Relaxed structures: In2Ga2Se3Te

Biaxial strain was applied to a sheet of In2Ga2Se3Te in its plane. Positive strain is tensile. Only the atoms relaxed in the strained cells.

A sheet of In2Ga2Se3Te, +0.75% biaxial strain in its plane, relaxed in PBEsol (Quantum ESPRESSO):
8
Lattice="3.9473 0 0 0 6.8555 0 0 0 18.2885" pbc="T T F"
Se 0 0.046 6.519
Se 1.974 3.353 6.559
Ga 0 2.246 7.626
In 1.974 5.712 7.837
In 0 2.255 10.225
Ga 1.974 5.72 10.451
Se 0 6.8 11.516
Te 1.974 3.46 11.8

A sheet of In2Ga2Se3Te, +1.5% biaxial strain in its plane, relaxed in PBEsol (Quantum ESPRESSO):
8
Lattice="3.9766 0 0 0 6.9066 0 0 0 18.2885" pbc="T T F"
Se 0 0.054 6.531
Se 1.988 3.375 6.576
Ga 0 2.265 7.635
In 1.988 5.756 7.827
In 0 2.267 10.235
Ga 1.988 5.762 10.442
Se 0 6.843 11.501
Te 1.988 3.491 11.786

A sheet of In2Ga2Se3Te, +3% biaxial strain in its plane, relaxed in PBEsol (Quantum ESPRESSO):
8
Lattice="4.0354 0 0 0 7.0086 0 0 0 18.2885" pbc="T T F"
Se 0 0.064 6.554
Se 2.018 3.416 6.613
Ga 0 2.296 7.65
In 2.018 5.845 7.808
In 0 2.292 10.254
Ga 2.018 5.852 10.425
Se 0 6.933 11.474
Te 2.018 3.556 11.755
